Relaxed structures: In2Ga3As3Sb2

A uniaxial stress strained In2Ga3As3Sb2 along [0001]. Positive strain is tensile. Indices refer to the conventional cell of the ordered crystal (R3m). The atoms and the rest of the lattice relaxed, so that the only stress is the imposed one.

In2Ga3As3Sb2 (R3m), relaxed in optPBE-vdW (VASP):
{"group": "R3m", "cell": {"a": 4.342, "c": 53.372}, "sites": [["As", "3a", 0, 0, 0.1469], ["As", "3a", 0, 0, 0.3518], ["As", "3a", 0, 0, 0.7531], ["Ga", "3a", 0, 0, 0.0051], ["Ga", "3a", 0, 0, 0.1937], ["Ga", "3a", 0, 0, 0.8001], ["In", "3a", 0, 0, 0.4024], ["In", "3a", 0, 0, 0.598], ["Sb", "3a", 0, 0, 0.5446], ["Sb", "3a", 0, 0, 0.9543]]}

In2Ga3As3Sb2 (R3m), -0.75% uniaxial strain along [0001], relaxed in r2SCAN (VASP):
{"group": "R3m", "cell": {"a": 4.272, "c": 52.084}, "sites": [["As", "3a", 0, 0, 0.247], ["As", "3a", 0, 0, 0.6482], ["As", "3a", 0, 0, 0.8533], ["Ga", "3a", 0, 0, 0.1999], ["Ga", "3a", 0, 0, 0.8064], ["Ga", "3a", 0, 0, 0.9947], ["In", "3a", 0, 0, 0.4019], ["In", "3a", 0, 0, 0.5974], ["Sb", "3a", 0, 0, 0.0456], ["Sb", "3a", 0, 0, 0.4555]]}

In2Ga3As3Sb2 (R3m), -0.75% uniaxial strain along [0001], relaxed in PBEsol (VASP):
{"group": "R3m", "cell": {"a": 4.258, "c": 51.896}, "sites": [["As", "3a", 0, 0, 0.247], ["As", "3a", 0, 0, 0.6483], ["As", "3a", 0, 0, 0.8534], ["Ga", "3a", 0, 0, 0.1998], ["Ga", "3a", 0, 0, 0.8063], ["Ga", "3a", 0, 0, 0.9946], ["In", "3a", 0, 0, 0.4019], ["In", "3a", 0, 0, 0.5975], ["Sb", "3a", 0, 0, 0.0456], ["Sb", "3a", 0, 0, 0.4555]]}

In2Ga3As3Sb2 (R3m), -0.75% uniaxial strain along [0001], relaxed in optPBE-vdW (VASP):
{"group": "R3m", "cell": {"a": 4.349, "c": 52.972}, "sites": [["As", "3a", 0, 0, 0.247], ["As", "3a", 0, 0, 0.6483], ["As", "3a", 0, 0, 0.8532], ["Ga", "3a", 0, 0, 0.1999], ["Ga", "3a", 0, 0, 0.8062], ["Ga", "3a", 0, 0, 0.9948], ["In", "3a", 0, 0, 0.4019], ["In", "3a", 0, 0, 0.5975], ["Sb", "3a", 0, 0, 0.0458], ["Sb", "3a", 0, 0, 0.4554]]}

In2Ga3As3Sb2 (R3m), +0.75% uniaxial strain along [0001], relaxed in r2SCAN (VASP):
{"group": "R3m", "cell": {"a": 4.258, "c": 52.871}, "sites": [["As", "3a", 0, 0, 0.2467], ["As", "3a", 0, 0, 0.648], ["As", "3a", 0, 0, 0.8531], ["Ga", "3a", 0, 0, 0.2], ["Ga", "3a", 0, 0, 0.8066], ["Ga", "3a", 0, 0, 0.9949], ["In", "3a", 0, 0, 0.4022], ["In", "3a", 0, 0, 0.5976], ["Sb", "3a", 0, 0, 0.0455], ["Sb", "3a", 0, 0, 0.4554]]}

In2Ga3As3Sb2 (R3m), +0.75% uniaxial strain along [0001], relaxed in PBEsol (VASP):
{"group": "R3m", "cell": {"a": 4.245, "c": 52.681}, "sites": [["As", "3a", 0, 0, 0.1468], ["As", "3a", 0, 0, 0.3519], ["As", "3a", 0, 0, 0.7532], ["Ga", "3a", 0, 0, 0.0051], ["Ga", "3a", 0, 0, 0.1935], ["Ga", "3a", 0, 0, 0.8], ["In", "3a", 0, 0, 0.4023], ["In", "3a", 0, 0, 0.5978], ["Sb", "3a", 0, 0, 0.5447], ["Sb", "3a", 0, 0, 0.9545]]}

In2Ga3As3Sb2 (R3m), +0.75% uniaxial strain along [0001], relaxed in optPBE-vdW (VASP):
{"group": "R3m", "cell": {"a": 4.335, "c": 53.773}, "sites": [["As", "3a", 0, 0, 0.2468], ["As", "3a", 0, 0, 0.6481], ["As", "3a", 0, 0, 0.853], ["Ga", "3a", 0, 0, 0.2], ["Ga", "3a", 0, 0, 0.8064], ["Ga", "3a", 0, 0, 0.995], ["In", "3a", 0, 0, 0.4021], ["In", "3a", 0, 0, 0.5976], ["Sb", "3a", 0, 0, 0.0457], ["Sb", "3a", 0, 0, 0.4553]]}

In2Ga3As3Sb2 (R3m), +1.5% uniaxial strain along [0001], relaxed in r2SCAN (VASP):
{"group": "R3m", "cell": {"a": 4.252, "c": 53.265}, "sites": [["As", "3a", 0, 0, 0.147], ["As", "3a", 0, 0, 0.352], ["As", "3a", 0, 0, 0.7534], ["Ga", "3a", 0, 0, 0.005], ["Ga", "3a", 0, 0, 0.1933], ["Ga", "3a", 0, 0, 0.7999], ["In", "3a", 0, 0, 0.4024], ["In", "3a", 0, 0, 0.5977], ["Sb", "3a", 0, 0, 0.5447], ["Sb", "3a", 0, 0, 0.9545]]}

In2Ga3As3Sb2 (R3m), +1.5% uniaxial strain along [0001], relaxed in PBEsol (VASP):
{"group": "R3m", "cell": {"a": 4.237, "c": 53.073}, "sites": [["As", "3a", 0, 0, 0.2467], ["As", "3a", 0, 0, 0.6481], ["As", "3a", 0, 0, 0.853], ["Ga", "3a", 0, 0, 0.2], ["Ga", "3a", 0, 0, 0.8066], ["Ga", "3a", 0, 0, 0.995], ["In", "3a", 0, 0, 0.4022], ["In", "3a", 0, 0, 0.5978], ["Sb", "3a", 0, 0, 0.0455], ["Sb", "3a", 0, 0, 0.4552]]}

In2Ga3As3Sb2 (R3m), +1.5% uniaxial strain along [0001], relaxed in optPBE-vdW (VASP):
{"group": "R3m", "cell": {"a": 4.329, "c": 54.173}, "sites": [["As", "3a", 0, 0, 0.2467], ["As", "3a", 0, 0, 0.648], ["As", "3a", 0, 0, 0.853], ["Ga", "3a", 0, 0, 0.2001], ["Ga", "3a", 0, 0, 0.8065], ["Ga", "3a", 0, 0, 0.9951], ["In", "3a", 0, 0, 0.4022], ["In", "3a", 0, 0, 0.5977], ["Sb", "3a", 0, 0, 0.0457], ["Sb", "3a", 0, 0, 0.4552]]}

In2Ga3As3Sb2 (R3m), +1.5% uniaxial strain along [0001], other dimensions held, relaxed in r2SCAN (VASP):
{"group": "R3m", "cell": {"a": 4.265, "c": 53.265}, "sites": [["As", "3a", 0, 0, 0.2467], ["As", "3a", 0, 0, 0.648], ["As", "3a", 0, 0, 0.853], ["Ga", "3a", 0, 0, 0.2001], ["Ga", "3a", 0, 0, 0.8066], ["Ga", "3a", 0, 0, 0.9949], ["In", "3a", 0, 0, 0.4022], ["In", "3a", 0, 0, 0.5976], ["Sb", "3a", 0, 0, 0.0456], ["Sb", "3a", 0, 0, 0.4554]]}

In2Ga3As3Sb2 (R3m), +1.5% uniaxial strain along [0001], other dimensions held, relaxed in PBEsol (VASP):
{"group": "R3m", "cell": {"a": 4.251, "c": 53.073}, "sites": [["As", "3a", 0, 0, 0.2467], ["As", "3a", 0, 0, 0.6481], ["As", "3a", 0, 0, 0.8531], ["Ga", "3a", 0, 0, 0.2], ["Ga", "3a", 0, 0, 0.8065], ["Ga", "3a", 0, 0, 0.9949], ["In", "3a", 0, 0, 0.4022], ["In", "3a", 0, 0, 0.5977], ["Sb", "3a", 0, 0, 0.0455], ["Sb", "3a", 0, 0, 0.4553]]}

In2Ga3As3Sb2 (R3m), +1.5% uniaxial strain along [0001], other dimensions held, relaxed in optPBE-vdW (VASP):
{"group": "R3m", "cell": {"a": 4.342, "c": 54.173}, "sites": [["As", "3a", 0, 0, 0.2467], ["As", "3a", 0, 0, 0.648], ["As", "3a", 0, 0, 0.853], ["Ga", "3a", 0, 0, 0.2], ["Ga", "3a", 0, 0, 0.8064], ["Ga", "3a", 0, 0, 0.9951], ["In", "3a", 0, 0, 0.4021], ["In", "3a", 0, 0, 0.5976], ["Sb", "3a", 0, 0, 0.0457], ["Sb", "3a", 0, 0, 0.4553]]}
